Relaxed structures: Na20Pd10S19O

A second O atom was put on S sites at different distances from the first, in O-doped Na2PdS2. All runs used one cell of 50 atoms, in which the atoms and the lattice relaxed.

Na20Pd10S19O (Cm), relaxed in HSE06:
{"group": "Cm", "cell": {"a": 10.352, "b": 17.568, "c": 10.881, "beta": 90.03}, "sites": [["Na", "2a", 0.0287, 0.5, 0.9997], ["Na", "2a", 0.1681, 0.5, 0.497], ["Na", "2a", 0.2727, 0, 0.219], ["Na", "2a", 0.427, 0.5, 0.7092], ["Na", "4b", 0.0303, 0.3001, 0.0075], ["Na", "4b", 0.0314, 0.0998, 0.0032], ["Na", "4b", 0.1698, 0.2986, 0.5045], ["Na", "4b", 0.1899, 0.088, 0.4967], ["Na", "4b", 0.2726, 0.2, 0.2156], ["Na", "4b", 0.2745, 0.4001, 0.2121], ["Na", "4b", 0.4272, 0.1028, 0.7127], ["Na", "4b", 0.4283, 0.3009, 0.708], ["O", "2a", 0.3635, 0, 0.4516], ["Pd", "2a", 0.2348, 0, 0.8757], ["Pd", "2a", 0.4674, 0.5, 0.3773], ["Pd", "4b", 0.2312, 0.4, 0.8735], ["Pd", "4b", 0.2329, 0.1998, 0.8752], ["Pd", "4b", 0.4596, 0.0938, 0.3733], ["Pd", "4b", 0.4672, 0.2975, 0.3797], ["S", "2a", 0.0543, 0.5, 0.2533], ["S", "2a", 0.1423, 0.5, 0.7549], ["S", "2a", 0.319, 0.5, 0.991], ["S", "4b", 0.0533, 0.1018, 0.2623], ["S", "4b", 0.0538, 0.3045, 0.2678], ["S", "4b", 0.1445, 0.2994, 0.7594], ["S", "4b", 0.1497, 0.0991, 0.7563], ["S", "4b", 0.3163, 0.3006, 0.9942], ["S", "4b", 0.3177, 0.1005, 0.9957], ["S", "4b", 0.3798, 0.1958, 0.4965], ["S", "4b", 0.3811, 0.3996, 0.4946]]}

Na20Pd10S19O (Cm), relaxed in PBEsol:
{"group": "Cm", "cell": {"a": 10.287, "b": 17.546, "c": 10.77, "beta": 90.02}, "sites": [["Na", "2a", 0.029, 0.5, 0.9974], ["Na", "2a", 0.1674, 0.5, 0.4957], ["Na", "2a", 0.2706, 0, 0.2169], ["Na", "2a", 0.4291, 0.5, 0.7113], ["Na", "4b", 0.0301, 0.3003, 0.0047], ["Na", "4b", 0.0312, 0.1, 0.0009], ["Na", "4b", 0.1701, 0.299, 0.5024], ["Na", "4b", 0.1877, 0.0887, 0.496], ["Na", "4b", 0.2705, 0.2002, 0.217], ["Na", "4b", 0.2723, 0.4003, 0.2138], ["Na", "4b", 0.4289, 0.1005, 0.7099], ["Na", "4b", 0.43, 0.3003, 0.7105], ["O", "2a", 0.3668, 0, 0.4597], ["Pd", "2a", 0.2358, 0, 0.8755], ["Pd", "2a", 0.4667, 0.5, 0.377], ["Pd", "4b", 0.2331, 0.4, 0.8743], ["Pd", "4b", 0.2342, 0.1999, 0.8752], ["Pd", "4b", 0.4587, 0.0941, 0.3753], ["Pd", "4b", 0.4664, 0.2976, 0.3795], ["S", "2a", 0.0499, 0.5, 0.253], ["S", "2a", 0.1474, 0.5, 0.7544], ["S", "2a", 0.3184, 0.5, 0.9934], ["S", "4b", 0.0498, 0.3049, 0.2664], ["S", "4b", 0.0508, 0.1018, 0.261], ["S", "4b", 0.1477, 0.2998, 0.7584], ["S", "4b", 0.1519, 0.0993, 0.7555], ["S", "4b", 0.3157, 0.3004, 0.9958], ["S", "4b", 0.317, 0.1004, 0.9964], ["S", "4b", 0.3806, 0.1962, 0.4976], ["S", "4b", 0.3828, 0.3996, 0.4956]]}

Na20Pd10S19O (Cm), relaxed in r2SCAN:
{"group": "Cm", "cell": {"a": 10.306, "b": 17.622, "c": 10.813, "beta": 90.0}, "sites": [["Na", "2a", 0.0309, 0.5, 0.9985], ["Na", "2a", 0.166, 0.5, 0.4962], ["Na", "2a", 0.2733, 0, 0.2187], ["Na", "2a", 0.4261, 0.5, 0.7103], ["Na", "4b", 0.0322, 0.3001, 0.0057], ["Na", "4b", 0.0334, 0.0999, 0.0017], ["Na", "4b", 0.1679, 0.2988, 0.5034], ["Na", "4b", 0.1875, 0.0879, 0.4959], ["Na", "4b", 0.2733, 0.2002, 0.2162], ["Na", "4b", 0.2753, 0.4002, 0.2128], ["Na", "4b", 0.4263, 0.1018, 0.7117], ["Na", "4b", 0.4274, 0.3007, 0.7092], ["O", "2a", 0.3618, 0, 0.4546], ["Pd", "2a", 0.2356, 0, 0.8757], ["Pd", "2a", 0.4667, 0.5, 0.3775], ["Pd", "4b", 0.2322, 0.4, 0.8739], ["Pd", "4b", 0.2339, 0.1998, 0.8753], ["Pd", "4b", 0.459, 0.0941, 0.3741], ["Pd", "4b", 0.4666, 0.2977, 0.3798], ["S", "2a", 0.0544, 0.5, 0.2532], ["S", "2a", 0.142, 0.5, 0.7541], ["S", "2a", 0.3213, 0.5, 0.9925], ["S", "4b", 0.0541, 0.3044, 0.2665], ["S", "4b", 0.0544, 0.1017, 0.2613], ["S", "4b", 0.1436, 0.2995, 0.7588], ["S", "4b", 0.1484, 0.0992, 0.7556], ["S", "4b", 0.3188, 0.3005, 0.9955], ["S", "4b", 0.3202, 0.1004, 0.9967], ["S", "4b", 0.3774, 0.1961, 0.4977], ["S", "4b", 0.3791, 0.3996, 0.4958]]}

Na10Pd5S9O (Cm), close pair, relaxed in HSE06:
{"group": "Cm", "cell": {"a": 10.366, "b": 17.475, "c": 10.737, "beta": 90.07}, "sites": [["Na", "2a", 0.0332, 0.5, 0.0578], ["Na", "2a", 0.1647, 0.5, 0.4879], ["Na", "2a", 0.2703, 0, 0.2234], ["Na", "2a", 0.4225, 0.5, 0.7038], ["Na", "4b", 0.0284, 0.0987, 0.0018], ["Na", "4b", 0.0305, 0.2989, 0.0039], ["Na", "4b", 0.171, 0.2969, 0.5012], ["Na", "4b", 0.1907, 0.0877, 0.4951], ["Na", "4b", 0.2652, 0.4042, 0.2202], ["Na", "4b", 0.2742, 0.2002, 0.2136], ["Na", "4b", 0.4279, 0.3007, 0.707], ["Na", "4b", 0.4292, 0.1016, 0.7172], ["O", "2a", 0.0546, 0.5, 0.2744], ["O", "2a", 0.3619, 0, 0.445], ["Pd", "2a", 0.2349, 0, 0.8759], ["Pd", "2a", 0.4665, 0.5, 0.3747], ["Pd", "4b", 0.2277, 0.4003, 0.8752], ["Pd", "4b", 0.2344, 0.1994, 0.8755], ["Pd", "4b", 0.4649, 0.0892, 0.3672], ["Pd", "4b", 0.4686, 0.2956, 0.3745], ["S", "2a", 0.1423, 0.5, 0.7528], ["S", "2a", 0.309, 0.5, 0.9998], ["S", "4b", 0.0544, 0.1018, 0.2598], ["S", "4b", 0.0593, 0.307, 0.2622], ["S", "4b", 0.1463, 0.2986, 0.757], ["S", "4b", 0.1474, 0.099, 0.7556], ["S", "4b", 0.3175, 0.3007, 0.9948], ["S", "4b", 0.3215, 0.0991, 0.9972], ["S", "4b", 0.3783, 0.3979, 0.4897], ["S", "4b", 0.3827, 0.1914, 0.487]]}

Na10Pd5S9O (Cm), close pair, relaxed in PBEsol:
{"group": "Cm", "cell": {"a": 10.275, "b": 17.465, "c": 10.647, "beta": 90.0}, "sites": [["Na", "2a", 0.0719, 0, 0.7779], ["Na", "2a", 0.225, 0.5, 0.2927], ["Na", "2a", 0.3337, 0, 0.9485], ["Na", "2a", 0.4636, 0, 0.5112], ["Na", "4b", 0.063, 0.4044, 0.7786], ["Na", "4b", 0.0718, 0.2002, 0.7851], ["Na", "4b", 0.2298, 0.3001, 0.2911], ["Na", "4b", 0.2302, 0.0999, 0.2857], ["Na", "4b", 0.3289, 0.4011, 0.0001], ["Na", "4b", 0.3298, 0.2009, 0.9989], ["Na", "4b", 0.4712, 0.2028, 0.5008], ["Na", "4b", 0.4885, 0.4118, 0.5058], ["O", "2a", 0.1656, 0, 0.5479], ["O", "2a", 0.3514, 0, 0.728], ["Pd", "2a", 0.0354, 0, 0.1247], ["Pd", "2a", 0.2654, 0.5, 0.6248], ["Pd", "4b", 0.0295, 0.4003, 0.1238], ["Pd", "4b", 0.0358, 0.1995, 0.1243], ["Pd", "4b", 0.2643, 0.0899, 0.6317], ["Pd", "4b", 0.2673, 0.2959, 0.6251], ["S", "2a", 0.1102, 0.5, 0.9992], ["S", "2a", 0.4457, 0, 0.2461], ["S", "4b", 0.1165, 0.3006, 0.0032], ["S", "4b", 0.1199, 0.0989, 0.0022], ["S", "4b", 0.1801, 0.398, 0.5081], ["S", "4b", 0.1838, 0.1915, 0.5119], ["S", "4b", 0.3515, 0.3983, 0.7411], ["S", "4b", 0.3545, 0.193, 0.7394], ["S", "4b", 0.4496, 0.201, 0.2437], ["S", "4b", 0.4499, 0.4006, 0.2455]]}

Na10Pd5S9O (Cm), close pair, relaxed in r2SCAN:
{"group": "Cm", "cell": {"a": 10.292, "b": 17.534, "c": 10.689, "beta": 90.01}, "sites": [["Na", "2a", 0.0732, 0, 0.7776], ["Na", "2a", 0.2221, 0.5, 0.2943], ["Na", "2a", 0.3355, 0, 0.9467], ["Na", "2a", 0.4619, 0, 0.5122], ["Na", "4b", 0.0648, 0.4049, 0.7789], ["Na", "4b", 0.0746, 0.2003, 0.7858], ["Na", "4b", 0.2273, 0.3004, 0.292], ["Na", "4b", 0.2281, 0.1009, 0.2842], ["Na", "4b", 0.3305, 0.4013, 0.9995], ["Na", "4b", 0.3321, 0.201, 0.9979], ["Na", "4b", 0.4692, 0.2031, 0.5], ["Na", "4b", 0.4883, 0.4125, 0.5058], ["O", "2a", 0.1618, 0, 0.5517], ["O", "2a", 0.3548, 0, 0.7274], ["Pd", "2a", 0.0355, 0, 0.1242], ["Pd", "2a", 0.2655, 0.5, 0.6248], ["Pd", "4b", 0.0289, 0.4003, 0.1242], ["Pd", "4b", 0.0355, 0.1994, 0.1243], ["Pd", "4b", 0.2645, 0.0898, 0.6323], ["Pd", "4b", 0.2675, 0.296, 0.625], ["S", "2a", 0.1119, 0.5, 0.9988], ["S", "2a", 0.4414, 0, 0.2469], ["S", "4b", 0.1197, 0.3007, 0.0036], ["S", "4b", 0.1233, 0.099, 0.0016], ["S", "4b", 0.1765, 0.398, 0.5082], ["S", "4b", 0.181, 0.1916, 0.5111], ["S", "4b", 0.3547, 0.3984, 0.7412], ["S", "4b", 0.3588, 0.1933, 0.7394], ["S", "4b", 0.446, 0.2013, 0.2437], ["S", "4b", 0.4467, 0.4009, 0.2455]]}

Na10Pd5S9O (P1), middle pair, relaxed in HSE06:
50
Lattice="8.6941 -5.1603 -0.0194 8.6995 5.1695 -0.0074 -0.0163 0.0126 10.822" pbc="T T T"
Na 3.476 0.703 0.032
Na 10.459 0.757 0
Na 13.89 0.761 -0.009
S 12.173 2.956 -0.011
Na 8.681 -4.445 0.067
Na 6.964 0.715 0.081
Na 5.213 -1.785 2.31
Na 8.701 -1.781 2.331
Na 12.175 -1.798 2.293
Na 6.955 3.385 2.34
Na 10.442 3.385 2.312
S 10.501 0.504 2.819
S 13.855 0.503 2.811
S 8.567 -4.657 2.937
S 3.482 0.48 2.878
S 7.09 0.515 2.946
Pd 10.39 -3.781 4.125
Pd 6.799 -3.709 4.132
Pd 5.268 1.385 4.14
Pd 8.861 1.461 4.137
Pd 12.181 1.469 4.056
O 5.102 -2.824 5.12
O 10.566 2.348 5.113
Na 3.488 -1.039 5.293
S 8.623 -2.859 5.395
S 12.175 -2.867 5.355
Na 6.658 -0.944 5.42
Na 10.388 -0.699 5.401
Na 13.964 -0.694 5.396
S 7.037 2.309 5.405
Na 9.014 4.215 5.434
Na 12.138 1.853 7.1
Na 6.923 -3.38 7.631
Na 10.42 -3.37 7.657
Na 5.195 1.792 7.671
Na 8.659 1.78 7.69
S 3.453 -0.553 8.123
S 6.911 -0.482 8.165
S 10.417 -0.401 8.16
S 13.884 -0.397 8.155
S 8.694 4.692 8.172
Pd 8.674 -1.338 9.438
Pd 12.153 -1.324 9.429
Pd 6.937 3.827 9.448
Pd 5.189 -1.379 9.46
Pd 10.421 3.79 9.457
S 10.421 -2.227 10.738
S 6.954 -2.203 10.786
S 5.195 2.933 10.751
S 8.661 2.959 10.785

Na10Pd5S9O (P1), middle pair, relaxed in PBEsol:
50
Lattice="8.6863 -5.1271 -0.0111 8.6895 5.1326 -0.0051 -0.01 0.0063 10.721" pbc="T T T"
Na 8.67 -4.416 0.043
Na 3.473 0.702 0.006
Na 6.962 0.711 0.051
Na 8.694 -1.752 2.33
Na 12.163 -1.769 2.299
Na 5.212 -1.749 2.296
Na 6.945 3.378 2.334
Na 10.427 3.384 2.297
S 3.477 0.498 2.829
S 10.493 0.541 2.788
S 13.835 0.539 2.784
S 8.553 -4.593 2.894
S 7.086 0.539 2.9
Pd 12.166 1.461 4.04
Pd 10.38 -3.757 4.084
Pd 6.798 -3.679 4.106
Pd 5.26 1.373 4.093
Pd 8.843 1.454 4.109
O 5.102 -2.828 5.126
O 10.544 2.308 5.12
S 12.163 -2.881 5.32
Na 3.48 -1.009 5.254
Na 10.389 -0.692 5.338
Na 13.938 -0.691 5.335
S 8.619 -2.862 5.359
Na 6.671 -0.918 5.358
S 7.022 2.268 5.366
Na 8.978 4.208 5.365
Na 12.142 1.816 7.096
Na 6.891 -3.377 7.557
Na 10.41 -3.37 7.617
Na 8.704 1.75 7.592
Na 5.204 1.758 7.625
S 3.46 -0.561 8.048
S 6.925 -0.507 8.086
S 10.423 -0.457 8.083
S 13.873 -0.455 8.08
S 8.683 4.629 8.089
Pd 5.195 -1.385 9.372
Pd 8.675 -1.354 9.362
Pd 12.149 -1.349 9.364
Pd 10.416 3.748 9.37
Pd 6.936 3.776 9.367
S 6.95 -2.192 10.697
S 10.414 -2.216 10.672
Na 10.436 0.75 10.703
Na 13.868 0.753 10.698
S 5.201 2.911 10.679
S 8.665 2.936 10.696
S 12.151 2.939 10.709

Na10Pd5S9O (P1), middle pair, relaxed in r2SCAN:
50
Lattice="8.7238 -5.1309 -0.0148 8.7278 5.1377 -0.0078 -0.0139 0.0073 10.7631" pbc="T T T"
Na 8.711 -4.439 0.047
Na 3.488 0.68 0.012
Na 10.49 0.728 -0.01
Na 13.941 0.731 -0.017
S 12.214 2.908 -0.008
Na 6.987 0.692 0.056
Na 5.236 -1.777 2.298
Na 8.733 -1.78 2.329
Na 12.216 -1.797 2.295
Na 6.975 3.355 2.335
Na 10.471 3.36 2.299
S 3.492 0.462 2.844
S 10.536 0.505 2.801
S 13.9 0.504 2.795
S 8.6 -4.638 2.906
S 7.107 0.502 2.91
Pd 10.428 -3.757 4.103
Pd 6.832 -3.686 4.119
Pd 5.281 1.378 4.114
Pd 8.879 1.453 4.12
Pd 12.22 1.461 4.051
O 5.125 -2.803 5.138
O 10.592 2.339 5.128
S 12.216 -2.837 5.339
Na 3.498 -1.017 5.269
S 8.658 -2.823 5.379
Na 6.677 -0.92 5.38
Na 10.43 -0.67 5.366
Na 14.002 -0.667 5.362
S 7.053 2.313 5.385
Na 9.043 4.209 5.391
Na 12.186 1.84 7.092
Na 6.925 -3.353 7.575
Na 10.454 -3.343 7.631
Na 5.219 1.789 7.64
Na 8.719 1.778 7.625
S 3.469 -0.535 8.072
S 6.943 -0.471 8.115
S 10.459 -0.402 8.112
S 13.93 -0.4 8.107
S 8.721 4.671 8.119
Pd 5.211 -1.385 9.407
Pd 8.707 -1.347 9.394
Pd 12.197 -1.335 9.39
Pd 6.963 3.788 9.4
Pd 10.458 3.753 9.404
S 6.978 -2.221 10.739
S 10.457 -2.243 10.704
S 5.217 2.888 10.714
S 8.696 2.911 10.738

Na10Pd5S9O (P1), far pair, relaxed in HSE06:
50
Lattice="8.7381 -5.214 0.1462 8.6978 5.1449 0.1338 0.1706 -0.0128 10.7575" pbc="T T T"
Na 10.479 0.681 0.167
Na 13.989 0.641 0.33
Na 12.205 -1.892 2.436
Na 5.204 -1.782 2.427
Na 8.711 -1.838 2.404
Na 6.955 3.361 2.422
Na 10.479 3.349 2.457
S 3.49 0.446 2.814
S 8.643 -4.708 2.932
S 10.476 0.416 2.931
S 7.056 0.478 2.892
S 13.808 0.466 3.144
Pd 5.238 1.305 4.126
Pd 10.453 -3.894 4.219
Pd 6.901 -3.795 4.229
Pd 8.779 1.388 4.178
Pd 12.037 1.418 4.319
O 10.346 2.26 5.27
S 6.969 2.25 5.425
Na 8.875 4.219 5.397
S 5.111 -2.868 5.516
S 8.712 -2.935 5.457
Na 6.953 -0.756 5.483
Na 10.482 -0.809 5.527
S 12.2 -3.103 5.575
Na 13.913 -0.817 5.669
Na 3.284 -0.859 6.081
Na 9.085 1.8 7.39
Na 7.194 -3.418 7.762
Na 5.261 1.519 7.77
Na 10.714 -3.479 7.949
Na 12.522 1.676 8.092
S 7.201 -0.425 8.212
S 9.051 4.652 8.167
S 10.726 -0.486 8.279
S 14.231 -0.536 8.376
O 3.749 -0.413 8.428
Pd 5.378 -1.32 9.423
Pd 7.261 3.759 9.445
Pd 8.92 -1.391 9.485
Pd 10.803 3.81 9.5
Pd 12.453 -1.427 9.582
S 7.106 -2.271 10.668
Na 3.704 0.684 10.74
S 5.474 2.911 10.744
S 9.032 2.916 10.72
S 10.643 -2.339 10.8
Na 7.224 0.728 10.843
Na 8.922 -4.52 10.892
S 12.424 2.85 10.873

Na10Pd5S9O (P1), far pair, relaxed in PBEsol:
50
Lattice="8.7272 -5.1645 0.116 8.6947 5.1091 0.1046 0.1355 -0.0117 10.6632" pbc="T T T"
Na 13.973 0.647 0.249
Na 8.703 -1.792 2.367
Na 12.191 -1.844 2.403
Na 5.203 -1.748 2.4
Na 6.948 3.366 2.386
Na 10.466 3.354 2.412
S 3.493 0.465 2.78
S 7.059 0.523 2.847
S 8.636 -4.633 2.859
S 10.461 0.468 2.865
S 13.793 0.505 3.049
Pd 10.442 -3.846 4.145
Pd 5.238 1.315 4.081
Pd 8.775 1.407 4.133
Pd 6.896 -3.754 4.161
Pd 12.039 1.428 4.249
O 10.36 2.261 5.232
Na 8.838 4.222 5.321
S 8.703 -2.929 5.397
Na 10.458 -0.779 5.43
Na 6.945 -0.749 5.391
S 6.967 2.231 5.383
S 12.186 -3.062 5.487
S 5.119 -2.862 5.456
Na 13.888 -0.794 5.544
Na 3.251 -0.868 5.928
Na 9.041 1.774 7.36
Na 7.14 -3.407 7.684
Na 5.235 1.515 7.693
Na 10.688 -3.485 7.852
Na 12.442 1.672 7.951
S 7.159 -0.461 8.104
S 8.984 4.599 8.068
S 14.165 -0.568 8.247
S 10.671 -0.531 8.169
O 3.695 -0.428 8.301
Pd 5.333 -1.316 9.312
Pd 8.872 -1.399 9.388
Pd 7.21 3.715 9.35
Pd 10.748 3.777 9.373
Pd 12.399 -1.431 9.474
S 7.051 -2.231 10.575
Na 3.665 0.68 10.629
S 8.993 2.902 10.605
Na 8.87 -4.469 10.741
S 10.598 -2.305 10.707
Na 7.187 0.72 10.708
S 5.435 2.888 10.656
S 12.377 2.856 10.743
Na 10.615 0.667 10.775

Na10Pd5S9O (P1), far pair, relaxed in r2SCAN:
50
Lattice="8.7647 -5.1701 0.1256 8.7315 5.1137 0.1142 0.1473 -0.0117 10.7058" pbc="T T T"
Na 14.033 0.627 0.272
Na 12.246 -1.876 2.412
Na 5.23 -1.777 2.403
Na 8.744 -1.822 2.38
Na 6.977 3.341 2.398
Na 10.511 3.33 2.431
S 3.508 0.428 2.796
S 8.678 -4.673 2.879
S 10.511 0.429 2.892
S 7.086 0.482 2.861
S 13.862 0.468 3.077
Pd 5.26 1.311 4.104
Pd 10.491 -3.852 4.178
Pd 6.93 -3.758 4.188
Pd 8.813 1.403 4.152
Pd 12.093 1.428 4.275
O 10.402 2.294 5.246
Na 8.895 4.229 5.347
S 8.743 -2.892 5.424
Na 6.978 -0.726 5.429
S 6.999 2.267 5.405
S 12.242 -3.046 5.537
S 5.14 -2.825 5.489
Na 10.517 -0.772 5.469
Na 13.953 -0.778 5.594
Na 3.247 -0.86 5.978
Na 9.09 1.801 7.368
Na 7.187 -3.381 7.711
Na 5.251 1.524 7.723
Na 10.757 -3.471 7.906
Na 12.517 1.698 8.006
S 7.198 -0.414 8.147
S 9.039 4.634 8.101
S 10.729 -0.478 8.207
S 14.24 -0.523 8.297
O 3.719 -0.396 8.355
Pd 8.921 -1.389 9.427
Pd 5.367 -1.312 9.362
Pd 7.251 3.722 9.391
Pd 10.802 3.781 9.427
Pd 12.463 -1.422 9.516
S 7.101 -2.264 10.623
Na 3.689 0.661 10.674
S 5.464 2.865 10.702
S 9.033 2.877 10.664
Na 8.916 -4.495 10.798
S 10.654 -2.336 10.751
Na 10.667 0.649 10.838
Na 7.224 0.705 10.767
S 12.439 2.826 10.797
